Relaxed structures: LaBr3

In LaBr3, every La atom was replaced by B, In or Bi. Each began in the structure of LaBr3, and the atoms and the lattice relaxed within its symmetry.

LaBr3 (P63/m), relaxed in PBE+D3(BJ) (Quantum ESPRESSO):
{"group": "P6_3/m", "cell": {"a": 7.931, "c": 4.498}, "sites": [["Br", "6h", 0.0857, 0.3826, 0.75], ["La", "2c", "1/3", "2/3", 0.25]]}

LaBr3 (P63/m), relaxed in BLYP (SIESTA):
{"group": "P6_3/m", "cell": {"a": 8.334, "c": 4.611}, "sites": [["Br", "6h", 0.0893, 0.3898, 0.75], ["La", "2c", "1/3", "2/3", 0.25]]}

BBr3 (P63/m), unstable to distortion according to a learned potential, relaxed in r2SCAN (VASP):
{"group": "P6_3/m", "cell": {"a": 9.292, "c": 3.142}, "sites": [["B", "2c", "1/3", "2/3", 0.25], ["Br", "6h", 0.1751, 0.4553, 0.75]]}

BBr3 (P63/m), unstable to distortion according to a learned potential, relaxed in BLYP (SIESTA) (doubtful: it relaxed to a cell whose proportions differ from the given one's by over 8%):
{"group": "P6_3/m", "cell": {"a": 10.814, "c": 3.173}, "sites": [["B", "2c", "1/3", "2/3", 0.25], ["Br", "6h", 0.1981, 0.4735, 0.75]]}

InBr3 (P63/m), unstable to distortion according to a learned potential, relaxed in r2SCAN (VASP):
{"group": "P6_3/m", "cell": {"a": 9.594, "c": 3.616}, "sites": [["Br", "6h", 0.1509, 0.4317, 0.75], ["In", "2c", "1/3", "2/3", 0.25]]}

InBr3 (P63/m), unstable to distortion according to a learned potential, relaxed in BLYP (SIESTA) (doubtful: it relaxed to a cell whose proportions differ from the given one's by over 8%):
{"group": "P6_3/m", "cell": {"a": 10.932, "c": 3.743}, "sites": [["Br", "6h", 0.1865, 0.4471, 0.75], ["In", "2c", "1/3", "2/3", 0.25]]}

BiBr3 (P63/m), unstable to distortion according to a learned potential, relaxed in r2SCAN (VASP):
{"group": "P6_3/m", "cell": {"a": 9.305, "c": 3.9}, "sites": [["Bi", "2c", "1/3", "2/3", 0.25], ["Br", "6h", 0.1277, 0.4138, 0.75]]}

BiBr3 (P63/m), unstable to distortion according to a learned potential, relaxed in PBE+D3(BJ) (Quantum ESPRESSO) (doubtful: it relaxed to a cell whose proportions differ from the given one's by over 8%):
{"group": "P6_3/m", "cell": {"a": 8.641, "c": 3.986}, "sites": [["Bi", "2c", "1/3", "2/3", 0.25], ["Br", "6h", 0.1097, 0.3967, 0.75]]}

BiBr3 (P63/m), unstable to distortion according to a learned potential, relaxed in BLYP (SIESTA) (doubtful: it relaxed to a cell whose proportions differ from the given one's by over 8%):
{"group": "P6_3/m", "cell": {"a": 10.843, "c": 3.998}, "sites": [["Bi", "2c", "1/3", "2/3", 0.25], ["Br", "6h", 0.1614, 0.4386, 0.75]]}

InBr3 (P63/m), held on the lattice of LaBr3, relaxed in r2SCAN (VASP):
{"group": "P6_3/m", "cell": {"a": 8.071, "c": 4.507}, "sites": [["Br", "6h", 0.1064, 0.4029, 0.75], ["In", "2c", "1/3", "2/3", 0.25]]}

InBr3 (P63/m), held on the lattice of LaBr3, relaxed in BLYP (SIESTA):
{"group": "P6_3/m", "cell": {"a": 8.334, "c": 4.611}, "sites": [["Br", "6h", 0.111, 0.3964, 0.75], ["In", "2c", "1/3", "2/3", 0.25]]}
